Relaxed structures: Hf2TaNbGe2

In Hf2TaNbGe2, one Hf atom in 10 was replaced by Sc, Ti or Zr. All runs used one cell of 30 atoms, in which the atoms and the lattice relaxed.

Hf2TaNbGe2 (Immm), relaxed in PBEsol:
{"group": "Immm", "cell": {"a": 3.81, "b": 3.834, "c": 14.663}, "sites": [["Ge", "4i", 0, 0, 0.1359], ["Hf", "4i", 0, 0, 0.3231], ["Nb", "2d", 0, 0.5, 0], ["Ta", "2b", 0, 0.5, 0.5]]}

Sc substituting for Hf in Hf2TaNbGe2 (Immm), 1 in 10, relaxed in r2SCAN:
30
Lattice="7.6573 -3.8821 0 3.8291 7.7651 0 -5.7432 -1.9415 7.3775" pbc="T T T"
Nb 3.83 -1.941 0.005
Nb 7.656 -1.941 0.005
Ta 1.914 0 0.002
Ta 5.743 0.004 0.006
Nb 7.658 1.942 0.005
Ta 9.572 3.879 0.006
Ge -0.003 -0.004 2.011
Ge 3.832 0.005 2.011
Ge 7.663 -0.004 2.012
Ge 3.829 3.883 2.009
Ge 7.652 3.887 2.012
Hf 1.923 -1.928 2.598
Hf 5.743 -1.941 2.603
Hf 1.905 1.928 2.598
Hf 5.755 1.932 2.598
Hf 1.902 5.833 2.598
Hf 3.826 -3.881 4.777
Hf -0.001 0 4.776
Hf 3.83 0 4.776
Hf 0.002 3.881 4.777
Sc 3.829 3.883 4.766
Ge -1.915 -1.94 5.37
Ge 1.913 -1.939 5.369
Ge -1.914 1.941 5.365
Ge 1.916 1.94 5.369
Ge 5.744 1.941 5.37
Ta 3.83 -1.94 7.372
Nb -1.917 0.003 7.374
Ta -0.001 1.94 7.372
Nb -1.912 3.879 7.374

Sc substituting for Hf in Hf2TaNbGe2 (Immm), 1 in 10, relaxed in PBEsol:
30
Lattice="7.6172 -3.8414 0 3.8087 7.6831 0 -5.713 -1.9209 7.3304" pbc="T T T"
Nb 3.81 -1.92 0.005
Nb 7.615 -1.921 0.005
Ta 1.904 0 0.002
Ta 5.713 0.002 0.005
Nb 7.617 1.921 0.004
Ta 9.521 3.84 0.005
Ge -0.003 -0.004 1.998
Ge 3.812 0.004 1.998
Ge 7.622 -0.003 1.999
Ge 3.809 3.842 1.998
Ge 7.613 3.845 1.999
Hf 1.912 -1.909 2.586
Hf 5.713 -1.921 2.591
Hf 1.896 1.909 2.586
Hf 5.724 1.913 2.586
Hf 1.894 5.77 2.586
Hf 3.808 -3.841 4.742
Hf -0.001 0.001 4.741
Hf 3.809 -0.001 4.741
Hf 0.001 3.841 4.742
Sc 3.809 3.842 4.731
Ge -1.903 -1.922 5.335
Ge 1.901 -1.922 5.335
Ge -1.904 1.921 5.331
Ge 1.907 1.922 5.335
Ge 5.712 1.922 5.335
Ta 3.81 -1.92 7.326
Nb -1.906 0.002 7.328
Ta -0.001 1.92 7.326
Nb -1.903 3.839 7.328

Ti substituting for Hf in Hf2TaNbGe2 (Immm), 1 in 10, relaxed in r2SCAN:
30
Lattice="7.6362 -3.8703 0 3.8187 7.7417 0 -5.7274 -1.9357 7.3569" pbc="T T T"
Nb 3.825 1.933 0.002
Ta 1.908 3.865 0.002
Ta 5.729 3.877 0.002
Nb 3.812 5.809 0.002
Ge 0.001 0.001 2
Ge 3.817 -0.001 2
Ge 7.636 0.001 2
Ge 3.818 3.871 2.046
Ge 7.638 3.871 2
Hf 1.909 -1.936 2.6
Hf 5.727 -1.935 2.599
Hf 1.91 1.936 2.6
Hf 5.727 1.936 2.599
Hf 1.91 5.806 2.599
Hf 3.829 -3.881 4.761
Hf 0.011 0.011 4.761
Hf 3.808 -0.011 4.761
Hf -0.011 3.881 4.761
Ti 3.818 3.871 4.777
Ge -1.879 -1.959 5.344
Ge 1.886 -1.966 5.345
Ge 1.932 1.966 5.345
Ge 5.697 1.959 5.344
Ge -1.909 1.935 5.359
Ta -3.818 -1.936 7.347
Nb 1.909 0 7.349
Nb -1.904 -3.868 7.351
Nb 1.904 -3.874 7.351
Ta 0.003 -1.941 7.351
Ta 3.815 1.941 7.351

Ti substituting for Hf in Hf2TaNbGe2 (Immm), 1 in 10, relaxed in PBEsol:
30
Lattice="7.6032 -3.829 0 3.8016 7.6579 0 -5.7024 -1.9145 7.3122" pbc="T T T"
Nb 3.808 1.912 0.002
Ta 1.9 3.822 0.003
Ta 5.704 3.836 0.003
Nb 3.795 5.745 0.002
Ge 0.001 0.001 1.987
Ge 3.801 -0.001 1.987
Ge 7.602 0 1.987
Ge 3.802 3.829 2.034
Ge 7.604 3.829 1.987
Hf 1.901 -1.914 2.588
Hf 5.702 -1.914 2.589
Hf 1.901 1.914 2.588
Hf 5.702 1.914 2.587
Hf 1.901 5.744 2.587
Hf 3.813 -3.841 4.728
Hf 0.012 0.011 4.728
Hf 3.79 -0.011 4.728
Hf -0.011 3.841 4.728
Ti 3.802 3.829 4.741
Ge -1.868 -1.939 5.313
Ge 1.877 -1.948 5.313
Ge -1.901 1.914 5.327
Ge 1.925 1.948 5.313
Ge 5.669 1.939 5.313
Nb -1.896 -3.826 7.307
Nb 1.896 -3.832 7.307
Ta -3.802 -1.914 7.302
Ta 0.003 -1.92 7.307
Nb 1.901 0 7.303
Ta 3.798 1.92 7.307

Zr substituting for Hf in Hf2TaNbGe2 (Immm), 1 in 10, relaxed in r2SCAN:
30
Lattice="7.6554 -3.8771 0 3.8282 7.7552 0 -5.7418 -1.939 7.3868" pbc="T T T"
Nb 3.825 -1.939 0.004
Nb 7.658 -1.937 0.004
Ta 1.914 0 0.002
Ta 5.741 0.003 0.004
Nb 7.656 1.939 0.002
Ta 9.571 3.876 0.004
Ge 0 -0.001 2.009
Ge 3.828 0.001 2.009
Ge 7.657 0 2.009
Ge 3.828 3.878 1.995
Ge 7.655 3.878 2.009
Hf 1.914 -1.938 2.609
Hf 5.742 -1.938 2.609
Hf 1.914 1.939 2.609
Hf 5.742 1.939 2.609
Hf 1.914 5.816 2.609
Hf 3.825 -3.874 4.778
Hf -0.003 -0.003 4.778
Hf 3.831 0.004 4.778
Hf 0.003 3.874 4.778
Zr 3.828 3.878 4.769
Ge -1.921 -1.934 5.381
Ge 1.918 -1.932 5.381
Ge -1.914 1.939 5.377
Ge 1.91 1.932 5.381
Ge 5.749 1.935 5.381
Ta 3.828 -1.937 7.385
Nb -1.915 0 7.385
Ta 0 1.937 7.385
Nb -1.912 3.877 7.385

Zr substituting for Hf in Hf2TaNbGe2 (Immm), 1 in 10, relaxed in PBEsol:
30
Lattice="7.621 -3.8359 0 3.8104 7.6716 0 -5.7157 -1.9179 7.3405" pbc="T T T"
Nb 3.809 -1.919 0.003
Nb 7.623 -1.917 0.003
Ta 1.905 0 0.002
Ta 5.715 0.002 0.003
Nb 7.621 1.918 0.002
Ta 9.527 3.834 0.003
Ge 0 -0.001 1.995
Ge 3.811 0.001 1.995
Ge 7.622 0 1.995
Ge 3.81 3.836 1.984
Ge 7.62 3.836 1.995
Hf 1.905 -1.918 2.598
Hf 5.716 -1.918 2.598
Hf 1.905 1.918 2.598
Hf 5.716 1.918 2.598
Hf 1.905 5.754 2.598
Hf 3.808 -3.833 4.743
Hf -0.003 -0.003 4.743
Hf 3.813 0.003 4.743
Hf 0.002 3.833 4.743
Zr 3.81 3.836 4.736
Ge -1.911 -1.915 5.348
Ge 1.909 -1.913 5.348
Ge -1.905 1.918 5.345
Ge 1.902 1.913 5.348
Ge 5.721 1.915 5.348
Ta 3.81 -1.917 7.338
Nb -1.907 0 7.338
Ta 0 1.917 7.338
Nb -1.904 3.836 7.338
